Relaxed structures: Ta2NbMoSe8

One point defect at a time was put into Ta2NbMoSe8: Se vacancy (site 4 of 4); Ta vacancy; Ta interstitial. The perfect cell has 24 atoms. Its lattice was held, and the atoms relaxed.

Ta2NbMoSe8 (Imm2), relaxed in r2SCAN+rVV10:
{"group": "Imm2", "cell": {"a": 3.422, "b": 25.925, "c": 5.931}, "sites": [["Mo", "2a", 0, 0, 0.663], ["Nb", "2b", 0, 0.5, 0.6727], ["Se", "4d", 0, 0.0641, 0.3379], ["Se", "4d", 0, 0.1855, 0.6661], ["Se", "4d", 0, 0.3144, 0.6659], ["Se", "4d", 0, 0.4375, 0.3292], ["Ta", "4d", 0, 0.25, 0.3327]]}

A neutral Se vacancy (site 4 of 4) in Ta2NbMoSe8 (Imm2), 24-atom cell, relaxed in r2SCAN+rVV10:
23
Lattice="6.8439 0 0 -3.422 0 5.9314 -1.711 -12.9623 -2.9657" pbc="T T T"
Se 3.427 -11.355 -1.972
Se 0.004 -11.214 -2.003
Se 1.693 -8.167 -0.988
Se 5.143 -8.147 -0.99
Se 1.694 -4.773 -0.988
Se 5.142 -4.788 -0.993
Ta 1.777 -6.472 0.945
Se -1.746 -11.377 0.99
Se 1.755 -11.377 0.991
Ta -1.785 -6.469 0.961
Se 5.138 -1.64 0.95
Nb 0.125 -0.035 1.885
Nb 3.306 -0.034 1.885
Se 3.416 -8.154 2
Se -0.002 -8.079 1.983
Se -0.001 -4.86 1.986
Se 3.413 -4.781 2.001
Ta -3.41 -6.47 3.962
Ta -0.018 -6.472 4.043
Se -0.02 -1.621 3.991
Se 3.45 -1.618 3.992
Mo 1.714 -0.003 4.925
Mo -1.706 -0.033 5.075

A neutral Se vacancy (site 4 of 4) in Ta2NbMoSe8 (Imm2), 24-atom cell, relaxed in rVV10:
23
Lattice="6.9341 0 0 -3.467 0 6.0061 -1.7335 -13.0097 -3.0031" pbc="T T T"
Se 3.472 -11.379 -1.992
Se 0.004 -11.233 -2.021
Se 1.72 -8.214 -1.001
Se 5.206 -8.201 -1.002
Se 1.721 -4.77 -1.002
Se 5.205 -4.779 -1.005
Se -1.767 -11.399 1.002
Se 1.775 -11.398 1.003
Ta -1.788 -6.491 0.981
Ta 1.779 -6.492 0.97
Se 5.206 -1.674 0.968
Nb 0.129 -0.043 1.913
Nb 3.348 -0.041 1.913
Se -0.003 -8.151 2.004
Se 3.462 -8.205 2.015
Se -0.001 -4.833 2.008
Se 3.46 -4.772 2.017
Ta -3.46 -6.492 4.007
Se -0.021 -1.654 4.043
Se 3.496 -1.652 4.044
Ta -0.013 -6.495 4.066
Mo 1.737 -0.005 4.991
Mo -1.729 -0.035 5.142

A neutral Ta vacancy in Ta2NbMoSe8 (Imm2), 24-atom cell, relaxed in r2SCAN+rVV10:
23
Lattice="6.8439 0 0 -3.422 0 5.9314 -1.711 -12.9623 -2.9657" pbc="T T T"
Se -0.006 -11.331 -2.003
Se 3.424 -11.259 -1.995
Se 1.712 -4.781 -1.051
Se 1.713 -8.157 -1.019
Se 5.135 -8.085 -0.984
Se 5.135 -4.877 -0.986
Se -1.699 -11.345 1.009
Se 1.695 -11.341 1.013
Se 5.129 -1.704 0.962
Se 1.711 -1.637 0.96
Ta -1.71 -6.482 1.096
Nb -0.054 -0.009 1.937
Nb 3.472 0.001 1.939
Mo -0.003 -12.955 2.037
Se -0.037 -8.168 2.007
Se 3.472 -8.176 2.011
Se -0.032 -4.801 1.996
Se 3.453 -4.804 1.995
Ta -3.329 -6.48 3.904
Ta -0.089 -6.48 3.905
Se 0.017 -1.619 3.984
Se 3.401 -1.615 3.982
Mo -1.712 0.001 4.931

A neutral Ta vacancy in Ta2NbMoSe8 (Imm2), 24-atom cell, relaxed in rVV10:
23
Lattice="6.9341 0 0 -3.467 0 6.0061 -1.7335 -13.0097 -3.0031" pbc="T T T"
Se -0.005 -11.326 -2.022
Se 3.471 -11.309 -2.02
Se 1.734 -4.778 -1.052
Nb 1.743 -13.008 -1.03
Se 1.735 -8.207 -1.021
Se 5.201 -8.136 -0.999
Se 5.202 -4.87 -1.002
Se -1.733 -11.36 1.019
Se 1.732 -11.355 1.024
Se 1.736 -1.692 0.977
Se 5.197 -1.704 0.973
Ta -1.733 -6.505 1.106
Mo -0.002 -13.001 2.032
Se -0.034 -8.222 2.027
Se 3.505 -8.226 2.028
Se -0.023 -4.797 2.013
Se 3.49 -4.799 2.012
Nb -0.011 -0.012 1.97
Ta -3.376 -6.503 3.952
Ta -0.09 -6.501 3.953
Se 0.006 -1.653 4.034
Se 3.46 -1.648 4.031
Mo -1.733 0.001 5.021
